Relaxed structures: HfMoO5

In HfMoO5 at 5 GPa, every Hf atom was replaced by V, Zr, Nb or W. Each began in the structure of HfMoO5, and the atoms and the lattice relaxed at 5 GPa within its symmetry.

VMoO5 (I4mm), at 5 GPa, relaxed in PBEsol:
{"group": "I4mm", "cell": {"a": 5.038, "c": 8.649}, "sites": [["Mo", "2a", 0, 0, 0.2041], ["O", "2a", 0, 0, 0.997], ["O", "8c", 0.2468, 0.2468, 0.7508], ["V", "2a", 0, 0, 0.7956]]}

ZrMoO5 (I4mm), at 5 GPa, relaxed in PBEsol:
{"group": "I4mm", "cell": {"a": 5.25, "c": 9.42}, "sites": [["Mo", "2a", 0, 0, 0.1977], ["O", "2a", 0, 0, 0.0086], ["O", "8c", 0.2385, 0.2385, 0.2485], ["Zr", "2a", 0, 0, 0.7998]]}

NbMoO5 (I4mm), at 5 GPa, relaxed in PBEsol:
{"group": "I4mm", "cell": {"a": 5.197, "c": 9.061}, "sites": [["Mo", "2a", 0, 0, 0.2031], ["Nb", "2a", 0, 0, 0.7981], ["O", "2a", 0, 0, 0.0039], ["O", "8c", 0.2466, 0.2466, 0.2487]]}

WMoO5 (I4mm), at 5 GPa, relaxed in PBEsol:
{"group": "I4mm", "cell": {"a": 5.202, "c": 8.743}, "sites": [["Mo", "2a", 0, 0, 0.2103], ["O", "2a", 0, 0, 0.001], ["O", "8c", 0.2484, 0.2484, 0.7486], ["W", "2a", 0, 0, 0.7943]]}
